Relaxed structures: MnFeAs

In MnFeAs, every As atom was replaced by P or Sb. Each began in the structure of MnFeAs, and the atoms and the lattice relaxed within its symmetry.

MnFeAs (P4/nmm), spin-polarized, relaxed in PBE (VASP):
{"group": "P4/nmm", "origin": 2, "cell": {"a": 3.726, "c": 5.833}, "sites": [["As", "2c", 0.25, 0.25, 0.2491], ["Fe", "2a", 0.25, 0.75, 0], ["Mn", "2c", 0.25, 0.25, 0.6736]]}

MnFeSb (P4/nmm), held on the lattice of MnFeAs, spin-polarized, relaxed in PBE (VASP):
{"group": "P4/nmm", "origin": 2, "cell": {"a": 3.726, "c": 5.833}, "sites": [["Fe", "2a", 0.25, 0.75, 0], ["Mn", "2c", 0.25, 0.25, 0.7366], ["Sb", "2c", 0.25, 0.25, 0.3006]]}
